Relaxed structures: Ba4BiTeO

One point defect at a time was put into Ba4BiTeO: Ba vacancy (14-fold site); Bi vacancy. The perfect cell has 28 atoms. Its lattice was held, and the atoms relaxed.

Ba4BiTeO (P21/m), relaxed in r2SCAN:
{"group": "P2_1/m", "cell": {"a": 7.379, "b": 7.313, "c": 10.296, "beta": 111.0}, "sites": [["Ba", "2c", 0, 0, 0.5], ["Ba", "2d", 0.5, 0, 0.5], ["Ba", "2e", 0.067, 0.25, 0.1341], ["Ba", "2e", 0.4141, 0.25, 0.8282], ["Bi", "2e", 0.113, 0.75, 0.2259], ["O", "2e", 0.2796, 0.25, 0.5593], ["Te", "2e", 0.3869, 0.75, 0.7739]]}

Ba4BiTeO (P21/m), relaxed in PBEsol:
{"group": "P2_1/m", "cell": {"a": 7.274, "b": 7.207, "c": 10.123, "beta": 111.06}, "sites": [["Ba", "2c", 0, 0, 0.5], ["Ba", "2d", 0.5, 0, 0.5], ["Ba", "2e", 0.0676, 0.25, 0.1354], ["Ba", "2e", 0.4154, 0.25, 0.8308], ["Bi", "2e", 0.1131, 0.75, 0.2263], ["O", "2e", 0.281, 0.25, 0.5621], ["Te", "2e", 0.3862, 0.75, 0.7725]]}

Ba4BiTeO (started in P21/m), relaxed in r2SCAN+rVV10+SOC:
{"group": "Cmcm", "cell": {"a": 7.336, "b": 18.975, "c": 7.276}, "sites": [["Ba", "4c", 0, 0.0681, 0.75], ["Ba", "4c", 0, 0.4157, 0.75], ["Ba", "8d", 0.25, 0.25, 0], ["Bi", "4c", 0, 0.1129, 0.25], ["O", "4c", 0, 0.2788, 0.75], ["Te", "4c", 0, 0.3873, 0.25]]}

A neutral Ba vacancy (14-fold site) in Ba4BiTeO (P21/m), 28-atom cell, relaxed in r2SCAN:
27
Lattice="-3.6895 -9.6119 0 -7.379 0 -7.3131 7.379 0 -7.3131" pbc="T T T"
Ba -3.605 -8.24 -12.858
Bi 0.039 -2.064 -12.732
Ba -1.778 -4.848 -11.331
Bi -3.702 -7.413 -9.158
O -7.295 -5.371 -9.229
O 0.012 -5.257 -9.16
Te 3.591 -2.031 -9.181
Ba -7.443 -7.907 -9.09
Ba -0.018 -7.866 -9.124
Te -3.705 -2.21 -9.144
Ba -0.024 -1.313 -9.134
Ba 2.165 -4.794 -7.369
Ba -5.854 -4.817 -7.257
Ba -1.845 -4.806 -7.313
Ba -3.665 -8.299 -5.493
Te 0.016 -7.402 -5.483
O -3.701 -4.355 -5.466
Bi 0.013 -2.198 -5.468
Ba -3.672 -1.746 -5.502
Ba 3.754 -1.705 -5.536
Te -7.281 -7.581 -5.445
O 3.606 -4.241 -5.397
Ba -5.534 -4.806 -3.657
Ba 1.845 -4.806 -3.657
Ba -1.912 -4.764 -3.295
Bi -3.728 -7.548 -1.894
Ba -0.084 -1.372 -1.768

A neutral Ba vacancy (14-fold site) in Ba4BiTeO (P21/m), 28-atom cell, relaxed in PBEsol:
27
Lattice="-3.6371 -9.447 0 -7.2741 0 -7.2072 7.2741 0 -7.2072" pbc="T T T"
Ba -3.558 -8.086 -12.67
Bi 0.041 -2.027 -12.546
Ba -1.751 -4.767 -11.167
O -7.198 -5.307 -9.089
Te 3.535 -1.997 -9.053
Ba -7.335 -7.803 -8.96
Ba -0.02 -7.748 -8.988
Bi -3.653 -7.287 -9.029
O 0.008 -5.177 -9.027
Te -3.654 -2.182 -9.014
Ba -0.026 -1.305 -8.996
Ba 2.131 -4.709 -7.264
Ba -1.819 -4.723 -7.207
Ba -5.768 -4.738 -7.15
Ba 3.698 -1.644 -5.455
Ba -3.611 -8.142 -5.418
Te -7.172 -7.45 -5.361
Te 0.017 -7.265 -5.401
O -3.645 -4.27 -5.388
Bi 0.016 -2.16 -5.386
Ba -3.617 -1.699 -5.426
O 3.561 -4.14 -5.326
Ba -5.456 -4.723 -3.604
Ba 1.819 -4.723 -3.604
Ba -1.887 -4.68 -3.247
Bi -3.678 -7.42 -1.868
Ba -0.079 -1.361 -1.744

A neutral Bi vacancy in Ba4BiTeO (P21/m), 28-atom cell, relaxed in r2SCAN:
27
Lattice="-3.6895 -9.6119 0 -7.379 0 -7.3131 7.379 0 -7.3131" pbc="T T T"
Ba -1.843 -4.779 -14.596
Ba -3.629 -8.571 -12.798
Ba -5.497 -4.838 -10.989
Ba -1.843 -4.779 -11
Ba 1.814 -4.778 -10.955
Ba -0.002 -7.974 -9.159
Bi -3.69 -7.429 -9.168
O -7.377 -5.375 -9.15
Ba -7.381 -7.974 -9.124
O 0.002 -5.375 -9.133
Te -3.682 -2.158 -9.14
Te 3.697 -2.158 -9.143
Ba 0.003 -1.265 -9.018
Ba -5.565 -4.778 -7.327
Ba -1.853 -4.825 -7.343
Ba 1.882 -4.838 -7.294
Ba -3.732 -8.274 -5.485
Te -7.369 -7.477 -5.485
Te -0.025 -7.414 -5.485
O -3.719 -4.285 -5.485
O 3.721 -4.093 -5.485
Bi -0.009 -2.168 -5.485
Ba -3.643 -1.678 -5.485
Ba 3.628 -1.589 -5.485
Ba -1.853 -4.825 -3.627
Ba 0.003 -1.265 -1.951
Bi -3.69 -7.429 -1.802

A neutral Bi vacancy in Ba4BiTeO (P21/m), 28-atom cell, relaxed in PBEsol:
27
Lattice="-3.6371 -9.447 0 -7.2741 0 -7.2072 7.2741 0 -7.2072" pbc="T T T"
Ba -1.829 -4.709 -14.393
Ba -3.598 -8.393 -12.613
Ba -5.426 -4.751 -10.837
Ba -1.829 -4.709 -10.832
Ba 1.803 -4.712 -10.785
Ba -7.275 -7.865 -8.996
Ba -0.001 -7.865 -9.022
Bi -3.637 -7.302 -9.042
O -7.272 -5.313 -9.011
O 0.002 -5.313 -9.007
Te -3.63 -2.135 -9.007
Te 3.644 -2.135 -9.011
Ba 0.004 -1.259 -8.893
Ba 1.849 -4.751 -7.181
Ba -5.471 -4.712 -7.232
Ba -1.819 -4.744 -7.231
Ba -3.673 -8.119 -5.405
Te -7.272 -7.323 -5.405
Te -0.018 -7.28 -5.405
O -3.671 -4.175 -5.405
O 3.677 -3.984 -5.405
Bi -0.008 -2.126 -5.405
Ba -3.58 -1.621 -5.405
Ba 3.564 -1.524 -5.405
Ba -1.819 -4.744 -3.58
Ba 0.004 -1.259 -1.917
Bi -3.637 -7.302 -1.769

A neutral Bi vacancy in Ba4BiTeO (P21/m), 28-atom cell, relaxed in r2SCAN+rVV10+SOC:
27
Lattice="-3.6681 -9.4876 0 -7.3362 0 -7.2764 7.3362 0 -7.2764" pbc="T T T"
Ba -1.838 -4.721 -14.516
Ba -3.618 -8.491 -12.734
Ba -1.838 -4.721 -10.952
Ba -5.461 -4.778 -10.937
Ba 1.804 -4.709 -10.904
Ba -7.337 -7.898 -9.077
Ba -0.001 -7.898 -9.114
Bi -3.668 -7.342 -9.124
O -7.333 -5.283 -9.1
O 0.003 -5.283 -9.091
Te -3.66 -2.123 -9.095
Te 3.676 -2.123 -9.096
Ba 0.003 -1.277 -8.976
Ba -1.842 -4.761 -7.306
Ba 1.875 -4.778 -7.254
Ba -5.533 -4.709 -7.288
Ba -3.707 -8.147 -5.457
Te -7.332 -7.384 -5.457
Te -0.017 -7.323 -5.457
O -3.692 -4.244 -5.457
O 3.694 -4.024 -5.457
Bi -0.009 -2.134 -5.457
Ba -3.615 -1.623 -5.457
Ba 3.599 -1.528 -5.457
Ba -1.842 -4.761 -3.608
Ba 0.003 -1.277 -1.938
Bi -3.668 -7.342 -1.79
